Computed properties of Sr2Cr2O5 (Pmmm)

This crystal was derived from Ba2Ti2O5 (Pmmm) by replacing Ba by Sr, then replacing Ti by Cr.

We optimised the atoms and lattice with plane-wave PBEsol in VASP, keeping the symmetry. We then ran the hybrid HSE06 (VASP) and r2SCAN (Quantum ESPRESSO) on the result. For comparison we relaxed it with the machine-learned potential PET-OMat-S.

Computing times, on virtual CPUs of a shared Intel Xeon server
Method | k-points | One run
PBEsol (VASP) | 8×8×4 | not given
r2SCAN (Quantum ESPRESSO) | 8×8×4 | 26 min on 16 CPUs
sX-LDA (VASP) | 5×5×2 | not given
HSE06 (VASP) | 5×5×2 | not given
PET-OMat-S | n/a | under 1 s on 1 CPU
One run is the wall time to compute the 9-atom cell from scratch, at fixed geometry with those k-points, plus any analysis of its bands, orbitals and charges, which differs between methods.

The density of states is a broadened average over interpolated bands, and can be 20% or more from the value at the Fermi level itself. The spins were started parallel, and another order may lie lower.

Formation energy (eV/atom): PBEsol gives −2.377
Spin moment per atom (μB): PBEsol gives 0.53, HSE06 gives 0.66, r2SCAN gives 0.67
Volume per atom (Å³): PBEsol gives 12.24, PET-OMat-S gives 13.44
Bulk modulus (GPa): PET-OMat-S gives 119
Density of states at E_F (states/eV per atom): PBEsol gives 0.62, r2SCAN gives 0.54

It has no band gap in PBEsol, and the states at the Fermi level are mainly Cr d and O p. PBEsol+DMFT in the program w2dynamics has no result, as it moved more charge than its fixed density allows.

At 0 K, PET-OMat-S finds it unstable, with imaginary vibration at the zone centre (down to 85i cm⁻¹).

The crystal is orthorhombic, Pmmm (No. 47), with a = 3.780 Å, b = 3.841 Å, c = 7.589 Å. Its sites are O 1e (0, 1/2, 0), 1b (1/2, 0, 0), 1d (1/2, 0, 1/2), 2t (1/2, 1/2, 0.256); Cr 1f (1/2, 1/2, 0), 1h (1/2, 1/2, 1/2); Sr 2q (0, 0, 0.236).